Relaxed structures: MgZn2O3

Biaxial strain was applied to MgZn2O3 in the (001) plane. Positive strain is tensile. The atoms and the rest of the lattice relaxed, so that the only stress is the imposed one.

MgZn2O3 (I4/mmm), relaxed in r2SCAN (VASP):
{"group": "I4/mmm", "cell": {"a": 3.008, "c": 12.745}, "sites": [["Mg", "2a", 0, 0, 0], ["O", "2b", 0, 0, 0.5], ["O", "4e", 0, 0, 0.1652], ["Zn", "4e", 0, 0, 0.3329]]}

MgZn2O3 (I4/mmm), -1.6% biaxial strain in the (001) plane, relaxed in r2SCAN (VASP):
{"group": "I4/mmm", "cell": {"a": 2.96, "c": 12.957}, "sites": [["Mg", "2a", 0, 0, 0], ["O", "2b", 0, 0, 0.5], ["O", "4e", 0, 0, 0.1648], ["Zn", "4e", 0, 0, 0.3333]]}

MgZn2O3 (I4/mmm), -1.6% biaxial strain in the (001) plane, relaxed in PBEsol (VASP):
{"group": "I4/mmm", "cell": {"a": 2.964, "c": 12.953}, "sites": [["Mg", "2a", 0, 0, 0], ["O", "2b", 0, 0, 0.5], ["O", "4e", 0, 0, 0.1652], ["Zn", "4e", 0, 0, 0.333]]}

MgZn2O3 (I4/mmm), -1.6% biaxial strain in the (001) plane, relaxed in MS-B86bl (VASP):
{"group": "I4/mmm", "cell": {"a": 2.994, "c": 13.08}, "sites": [["Mg", "2a", 0, 0, 0], ["O", "2b", 0, 0, 0.5], ["O", "4e", 0, 0, 0.1652], ["Zn", "4e", 0, 0, 0.3317]]}

MgZn2O3 (I4/mmm), -0.8% biaxial strain in the (001) plane, relaxed in r2SCAN (VASP):
{"group": "I4/mmm", "cell": {"a": 2.984, "c": 12.846}, "sites": [["Mg", "2a", 0, 0, 0], ["O", "2b", 0, 0, 0.5], ["O", "4e", 0, 0, 0.165], ["Zn", "4e", 0, 0, 0.333]]}

MgZn2O3 (I4/mmm), -0.8% biaxial strain in the (001) plane, relaxed in PBEsol (VASP):
{"group": "I4/mmm", "cell": {"a": 2.988, "c": 12.844}, "sites": [["Mg", "2a", 0, 0, 0], ["O", "2b", 0, 0, 0.5], ["O", "4e", 0, 0, 0.1654], ["Zn", "4e", 0, 0, 0.3328]]}

MgZn2O3 (I4/mmm), -0.8% biaxial strain in the (001) plane, relaxed in MS-B86bl (VASP):
{"group": "I4/mmm", "cell": {"a": 3.018, "c": 12.973}, "sites": [["Mg", "2a", 0, 0, 0], ["O", "2b", 0, 0, 0.5], ["O", "4e", 0, 0, 0.1653], ["Zn", "4e", 0, 0, 0.3317]]}

MgZn2O3 (I4/mmm), +0.8% biaxial strain in the (001) plane, relaxed in r2SCAN (VASP):
{"group": "I4/mmm", "cell": {"a": 3.032, "c": 12.647}, "sites": [["Mg", "2a", 0, 0, 0], ["O", "2b", 0, 0, 0.5], ["O", "4e", 0, 0, 0.1653], ["Zn", "4e", 0, 0, 0.3327]]}

MgZn2O3 (I4/mmm), +0.8% biaxial strain in the (001) plane, relaxed in PBEsol (VASP):
{"group": "I4/mmm", "cell": {"a": 3.036, "c": 12.64}, "sites": [["Mg", "2a", 0, 0, 0], ["O", "2b", 0, 0, 0.5], ["O", "4e", 0, 0, 0.1657], ["Zn", "4e", 0, 0, 0.3325]]}

MgZn2O3 (I4/mmm), +0.8% biaxial strain in the (001) plane, relaxed in MS-B86bl (VASP):
{"group": "I4/mmm", "cell": {"a": 3.067, "c": 12.782}, "sites": [["Mg", "2a", 0, 0, 0], ["O", "2b", 0, 0, 0.5], ["O", "4e", 0, 0, 0.1656], ["Zn", "4e", 0, 0, 0.3321]]}

MgZn2O3 (I4/mmm), +1.6% biaxial strain in the (001) plane, relaxed in r2SCAN (VASP):
{"group": "I4/mmm", "cell": {"a": 3.057, "c": 12.555}, "sites": [["Mg", "2a", 0, 0, 0], ["O", "2b", 0, 0, 0.5], ["O", "4e", 0, 0, 0.1655], ["Zn", "4e", 0, 0, 0.3325]]}

MgZn2O3 (I4/mmm), +1.6% biaxial strain in the (001) plane, relaxed in PBEsol (VASP):
{"group": "I4/mmm", "cell": {"a": 3.06, "c": 12.548}, "sites": [["Mg", "2a", 0, 0, 0], ["O", "2b", 0, 0, 0.5], ["O", "4e", 0, 0, 0.1659], ["Zn", "4e", 0, 0, 0.3323]]}

MgZn2O3 (I4/mmm), +1.6% biaxial strain in the (001) plane, relaxed in MS-B86bl (VASP):
{"group": "I4/mmm", "cell": {"a": 3.091, "c": 12.68}, "sites": [["Mg", "2a", 0, 0, 0], ["O", "2b", 0, 0, 0.5], ["O", "4e", 0, 0, 0.1657], ["Zn", "4e", 0, 0, 0.3318]]}

MgZn2O3 (I4/mmm), +1.6% biaxial strain in the (001) plane, other dimensions held, relaxed in r2SCAN (VASP):
{"group": "I4/mmm", "cell": {"a": 3.057, "c": 12.743}, "sites": [["Mg", "2a", 0, 0, 0], ["O", "2b", 0, 0, 0.5], ["O", "4e", 0, 0, 0.1654], ["Zn", "4e", 0, 0, 0.3326]]}

MgZn2O3 (I4/mmm), +1.6% biaxial strain in the (001) plane, other dimensions held, relaxed in PBEsol (VASP):
{"group": "I4/mmm", "cell": {"a": 3.06, "c": 12.739}, "sites": [["Mg", "2a", 0, 0, 0], ["O", "2b", 0, 0, 0.5], ["O", "4e", 0, 0, 0.1659], ["Zn", "4e", 0, 0, 0.3324]]}

MgZn2O3 (I4/mmm), +1.6% biaxial strain in the (001) plane, other dimensions held, relaxed in MS-B86bl (VASP):
{"group": "I4/mmm", "cell": {"a": 3.091, "c": 12.877}, "sites": [["Mg", "2a", 0, 0, 0], ["O", "2b", 0, 0, 0.5], ["O", "4e", 0, 0, 0.1657], ["Zn", "4e", 0, 0, 0.3316]]}
